Relaxed structures: BaAg2Ge2

A uniaxial stress strained BaAg2Ge2 along [100]. Positive strain is tensile. The atoms and the rest of the lattice relaxed, so that the only stress is the imposed one.

BaAg2Ge2 (I4/mmm), relaxed in r2SCAN (VASP):
{"group": "I4/mmm", "cell": {"a": 4.627, "c": 10.72}, "sites": [["Ag", "4d", 0, 0.5, 0.25], ["Ba", "2a", 0, 0, 0], ["Ge", "4e", 0, 0, 0.3829]]}

BaAg2Ge2 (I4/mmm), +0.8% uniaxial strain along [100], relaxed in r2SCAN (VASP):
{"group": "Immm", "cell": {"a": 4.626, "b": 4.664, "c": 10.679}, "sites": [["Ag", "4j", 0, 0.5, 0.25], ["Ba", "2a", 0, 0, 0], ["Ge", "4i", 0, 0, 0.3826]]}

BaAg2Ge2 (I4/mmm), +0.8% uniaxial strain along [100], relaxed in PBEsol (VASP):
{"group": "Immm", "cell": {"a": 4.561, "b": 4.598, "c": 10.582}, "sites": [["Ag", "4j", 0, 0.5, 0.2502], ["Ba", "2a", 0, 0, 0], ["Ge", "4i", 0, 0, 0.3807]]}

BaAg2Ge2 (I4/mmm), +1.6% uniaxial strain along [100], relaxed in r2SCAN (VASP):
{"group": "Immm", "cell": {"a": 4.624, "b": 4.701, "c": 10.641}, "sites": [["Ag", "4j", 0, 0.5, 0.2499], ["Ba", "2a", 0, 0, 0], ["Ge", "4i", 0, 0, 0.3823]]}

BaAg2Ge2 (I4/mmm), +1.6% uniaxial strain along [100], relaxed in PBEsol (VASP):
{"group": "Immm", "cell": {"a": 4.56, "b": 4.635, "c": 10.543}, "sites": [["Ag", "4j", 0, 0.5, 0.2502], ["Ba", "2a", 0, 0, 0], ["Ge", "4i", 0, 0, 0.3804]]}

BaAg2Ge2 (I4/mmm), +2.4% uniaxial strain along [100], relaxed in r2SCAN (VASP):
{"group": "Immm", "cell": {"a": 4.623, "b": 4.738, "c": 10.604}, "sites": [["Ag", "4j", 0, 0.5, 0.2497], ["Ba", "2a", 0, 0, 0], ["Ge", "4i", 0, 0, 0.3821]]}

BaAg2Ge2 (I4/mmm), +2.4% uniaxial strain along [100], relaxed in PBEsol (VASP):
{"group": "Immm", "cell": {"a": 4.559, "b": 4.671, "c": 10.506}, "sites": [["Ag", "4j", 0, 0.5, 0.2503], ["Ba", "2a", 0, 0, 0], ["Ge", "4i", 0, 0, 0.3801]]}

BaAg2Ge2 (I4/mmm), +2.4% uniaxial strain along [100], other dimensions held, relaxed in r2SCAN (VASP):
{"group": "Immm", "cell": {"a": 4.627, "b": 4.738, "c": 10.722}, "sites": [["Ag", "4j", 0, 0.5, 0.2496], ["Ba", "2a", 0, 0, 0], ["Ge", "4i", 0, 0, 0.3826]]}

BaAg2Ge2 (I4/mmm), +2.4% uniaxial strain along [100], other dimensions held, relaxed in PBEsol (VASP):
{"group": "Immm", "cell": {"a": 4.562, "b": 4.671, "c": 10.623}, "sites": [["Ag", "4j", 0, 0.5, 0.2502], ["Ba", "2a", 0, 0, 0], ["Ge", "4i", 0, 0, 0.3804]]}
